Relaxed structures: InBAsSb

In InBAsSb at 1 GPa, every In atom was replaced by Al or Ga. Each began in the structure of InBAsSb, and the atoms and the lattice relaxed at 1 GPa within its symmetry.

AlBAsSb (R3m), at 1 GPa, relaxed in PBEsol (VASP):
{"group": "R3m", "cell": {"a": 3.263, "c": 24.368}, "sites": [["Al", "3a", 0, 0, 0.4037], ["As", "3a", 0, 0, 0.5095], ["B", "3a", 0, 0, 0.8705], ["Sb", "3a", 0, 0, 0.9663]]}

GaBAsSb (R3m), at 1 GPa, relaxed in PBEsol (VASP):
{"group": "R3m", "cell": {"a": 3.284, "c": 24.581}, "sites": [["As", "3a", 0, 0, 0.4895], ["B", "3a", 0, 0, 0.1297], ["Ga", "3a", 0, 0, 0.5964], ["Sb", "3a", 0, 0, 0.0345]]}
